Relaxed structures: Ba2ZrTiO6

A uniaxial stress strained Ba2ZrTiO6 along [100]. Positive strain is tensile. The atoms and the rest of the lattice relaxed, so that the only stress is the imposed one.

Ba2ZrTiO6 (Pmm2), -1.6% uniaxial strain along [100], relaxed in PBEsol (VASP):
{"group": "Pmm2", "cell": {"a": 4.037, "b": 8.141, "c": 4.18}, "sites": [["Ba", "2g", 0, 0.2587, 0.0076], ["O", "1a", 0, 0, 0.4884], ["O", "1b", 0, 0.5, 0.4903], ["O", "1c", 0.5, 0, 0.9942], ["O", "1d", 0.5, 0.5, 0.9683], ["O", "2h", 0.5, 0.2611, 0.4857], ["Ti", "1d", 0.5, 0.5, 0.5319], ["Zr", "1c", 0.5, 0, 0.5001]]}

Ba2ZrTiO6 (Pmm2), -0.8% uniaxial strain along [100], relaxed in PBEsol (VASP):
{"group": "Pmm2", "cell": {"a": 4.07, "b": 8.125, "c": 4.17}, "sites": [["Ba", "2g", 0, 0.2588, 0.0069], ["O", "1a", 0, 0, 0.4925], ["O", "1b", 0, 0.5, 0.4917], ["O", "1c", 0.5, 0, 0.9944], ["O", "1d", 0.5, 0.5, 0.9686], ["O", "2h", 0.5, 0.2612, 0.4844], ["Ti", "1d", 0.5, 0.5, 0.5313], ["Zr", "1c", 0.5, 0, 0.4987]]}

Ba2ZrTiO6 (Pmm2), +0.8% uniaxial strain along [100], relaxed in PBEsol (VASP):
{"group": "Pmm2", "cell": {"a": 4.135, "b": 8.094, "c": 4.153}, "sites": [["Ba", "2g", 0, 0.2589, 0.0066], ["O", "1a", 0, 0, 0.4945], ["O", "1b", 0, 0.5, 0.4943], ["O", "1c", 0.5, 0, 0.994], ["O", "1d", 0.5, 0.5, 0.9697], ["O", "2h", 0.5, 0.2613, 0.4827], ["Ti", "1d", 0.5, 0.5, 0.5311], ["Zr", "1c", 0.5, 0, 0.4975]]}

Ba2ZrTiO6 (Pmm2), +1.6% uniaxial strain along [100], relaxed in PBEsol (VASP):
{"group": "Pmm2", "cell": {"a": 4.168, "b": 8.08, "c": 4.146}, "sites": [["Ba", "2g", 0, 0.241, 0.0066], ["O", "1a", 0, 0, 0.4954], ["O", "1b", 0, 0.5, 0.4948], ["O", "1c", 0.5, 0, 0.9702], ["O", "1d", 0.5, 0.5, 0.9938], ["O", "2h", 0.5, 0.2386, 0.482], ["Ti", "1c", 0.5, 0, 0.5312], ["Zr", "1d", 0.5, 0.5, 0.4972]]}

Ba2ZrTiO6 (Pmm2), +1.6% uniaxial strain along [100], other dimensions held, relaxed in PBEsol (VASP):
{"group": "Pmm2", "cell": {"a": 4.168, "b": 8.11, "c": 4.162}, "sites": [["Ba", "2g", 0, 0.241, 0.0072], ["O", "1a", 0, 0, 0.4948], ["O", "1b", 0, 0.5, 0.4944], ["O", "1c", 0.5, 0, 0.9685], ["O", "1d", 0.5, 0.5, 0.9937], ["O", "2h", 0.5, 0.2386, 0.4822], ["Ti", "1c", 0.5, 0, 0.5319], ["Zr", "1d", 0.5, 0.5, 0.4975]]}
